Relaxed structures: NbW3C4

In NbW3C4, every W atom was replaced by Cr, Mo or Ta. Each began in the structure of NbW3C4, and the atoms and the lattice relaxed within its symmetry.

NbW3C4 (Fmm2), relaxed in HSE06:
{"group": "Fmm2", "cell": {"a": 5.676, "b": 5.86, "c": 10.134}, "sites": [["C", "8b", 0.25, 0.25, 0.4141], ["C", "8d", 0.2408, 0, 0.669], ["Nb", "4a", 0, 0, 0.9997], ["W", "4a", 0, 0, 0.4999], ["W", "8c", 0, 0.2487, 0.7504]]}

NbCr3C4 (Fmm2), relaxed in PBEsol:
{"group": "Fmm2", "cell": {"a": 5.363, "b": 5.559, "c": 9.571}, "sites": [["C", "8b", 0.25, 0.25, 0.4086], ["C", "8d", 0.2305, 0, 0.6731], ["Cr", "4a", 0, 0, 0.4992], ["Cr", "8c", 0, 0.2473, 0.7508], ["Nb", "4a", 0, 0, 0.0023]]}

NbCr3C4 (Fmm2), relaxed in HSE06:
{"group": "Fmm2", "cell": {"a": 5.359, "b": 5.544, "c": 9.53}, "sites": [["C", "8b", 0.25, 0.25, 0.4073], ["C", "8d", 0.2226, 0, 0.6737], ["Cr", "4a", 0, 0, 0.499], ["Cr", "8c", 0, 0.248, 0.7514], ["Nb", "4a", 0, 0, 0.003]]}

NbMo3C4 (Fmm2), relaxed in PBEsol:
{"group": "Fmm2", "cell": {"a": 5.653, "b": 5.853, "c": 10.091}, "sites": [["C", "8b", 0.25, 0.25, 0.4144], ["C", "8d", 0.2417, 0, 0.6688], ["Mo", "4a", 0, 0, 0.5], ["Mo", "8c", 0, 0.2478, 0.7503], ["Nb", "4a", 0, 0, 0.9997]]}

NbMo3C4 (Fmm2), relaxed in HSE06:
{"group": "Fmm2", "cell": {"a": 5.646, "b": 5.861, "c": 10.077}, "sites": [["C", "8b", 0.25, 0.25, 0.4141], ["C", "8d", 0.2395, 0, 0.6692], ["Mo", "4a", 0, 0, 0.5], ["Mo", "8c", 0, 0.2474, 0.7502], ["Nb", "4a", 0, 0, 0.9996]]}

Ta3NbC4 (Fmm2), relaxed in PBEsol:
{"group": "Fmm2", "cell": {"a": 5.717, "b": 6.048, "c": 10.476}, "sites": [["C", "8b", 0.25, 0.25, 0.4161], ["C", "8d", 0.2491, 0, 0.6673], ["Nb", "4a", 0, 0, 0.0002], ["Ta", "4a", 0, 0, 0.4996], ["Ta", "8c", 0, 0.2493, 0.25]]}

Ta3NbC4 (Fmm2), relaxed in HSE06:
{"group": "Fmm2", "cell": {"a": 5.7, "b": 6.082, "c": 10.53}, "sites": [["C", "8b", 0.25, 0.25, 0.4162], ["C", "8d", 0.2489, 0, 0.6673], ["Nb", "4a", 0, 0, 0.0004], ["Ta", "4a", 0, 0, 0.4993], ["Ta", "8c", 0, 0.2488, 0.2501]]}

Ta3NbC4 (Fmm2), held on the lattice of NbW3C4, relaxed in r2SCAN:
{"group": "Fmm2", "cell": {"a": 5.699, "b": 5.89, "c": 10.181}, "sites": [["C", "8b", 0.25, 0.25, 0.4162], ["C", "8d", 0.2489, 0, 0.6673], ["Nb", "4a", 0, 0, 0.0002], ["Ta", "4a", 0, 0, 0.4996], ["Ta", "8c", 0, 0.2493, 0.25]]}

Ta3NbC4 (Fmm2), held on the lattice of NbW3C4, relaxed in PBEsol:
{"group": "Fmm2", "cell": {"a": 5.679, "b": 5.856, "c": 10.124}, "sites": [["C", "8b", 0.25, 0.25, 0.4163], ["C", "8d", 0.2495, 0, 0.6671], ["Nb", "4a", 0, 0, 0.0001], ["Ta", "4a", 0, 0, 0.4997], ["Ta", "8c", 0, 0.2496, 0.25]]}

Ta3NbC4 (Fmm2), held on the lattice of NbW3C4, relaxed in HSE06:
{"group": "Fmm2", "cell": {"a": 5.676, "b": 5.86, "c": 10.134}, "sites": [["C", "8b", 0.25, 0.25, 0.4164], ["C", "8d", 0.2494, 0, 0.6671], ["Nb", "4a", 0, 0, 0.0002], ["Ta", "4a", 0, 0, 0.4996], ["Ta", "8c", 0, 0.2496, 0.25]]}
